Crystal record: BaMgMnO4 (I4mm)

This crystal was modelled from SrCaMnO4 (I4mm) by replacing Sr by Ba, then replacing Ca by Mg.

VASP relaxed the cell in r2SCAN, with PBE PAW potentials (O, Mg, Mn_pv, Ba_sv_GW), a 520 eV cutoff, Gaussian smearing of 0.02 eV. That geometry also served for the hybrid HSE06 (VASP). A copy was also relaxed with PBEsol (VASP).

Computing times, on virtual CPUs of a shared AMD EPYC server
Method | k-points | One run
r2SCAN (VASP) | 5×5×5 | not given
PBEsol (VASP) | 5×5×5 | not given
HSE06 (VASP) | 3×3×3 | not given
PBEsol+DMFT (w2dynamics) | 10×10×10 | 8.8 min on 8 CPUs
One run is the wall time to compute the 14-atom cell from scratch, at fixed geometry with those k-points, plus any analysis of its bands, orbitals and charges, which differs between methods. DMFT's k-points and times are for primitive cells, which can have fewer atoms, and one run covers its bands and all the iterations of its loop.

A machine-learned potential finds that this structure, once disturbed, distorts and gains at least 89 meV per atom. The formation energy's elemental references include antiferromagnetic fcc Mn. Bulk BaMgMnO4 was computed with one antiparallel order, which can lower its symmetry. At its relaxed geometry under PBEsol, the parallel order ends about 60 meV per magnetic atom higher, and no other order was tried.

The crystal is tetragonal (I4mm). Its 14-atom cell in POSCAR format:
BaMgMnO4
1.0
3.7496 -3.7496 0
3.7498 3.7498 0
-1.8748 1.8748 6.7009
O Mg Mn Ba
8 2 2 2
Direct
0.5157 0 0.0315
0.7988 0 0.5976
0.4152 0.75 0.3303
0.4152 0.25 0.3303
0.0157 0.5 0.0314
0.2988 0.5 0.5976
0.9152 0.25 0.3303
0.9152 0.75 0.3303
0.2419 0 0.4838
0.7419 0.5 0.4838
0.6559 0 0.3119
0.1559 0.5 0.3119
0.9855 0 0.9711
0.4855 0.5 0.9711

Method | Band gap (eV) | Formation energy (eV/atom) | Volume per atom (Å³) | Harmonic-mean hole mass (m_e)
r2SCAN | 0.92 | −2.400 | 13.46 | n/a
HSE06 | 2.09 | n/a | n/a | n/a
PBEsol | 0.52 | −2.202 | 13.09 | 1.85

In r2SCAN the gap is direct; the valence edge is mainly O p; the conduction edge is mainly Mn d. Dynamical mean-field theory (PBEsol+DMFT in w2dynamics; U = 6.8 eV and J = 0.76 eV on Mn d; a static U of 8 eV on O p) describes the paramagnet at 600 K. Such results depend on U and J, and a gap is typically 0.6 eV off. The paramagnet is an insulator, whose states are 66% Mn d just below the gap and 77% just above. It has a gap of about 1.1 eV and unscreened d moments of up to 2.9 μB.

At 0 K, the machine-learned potential PET-OMat-S finds it unstable, with imaginary vibration at the zone centre (down to 190i cm⁻¹).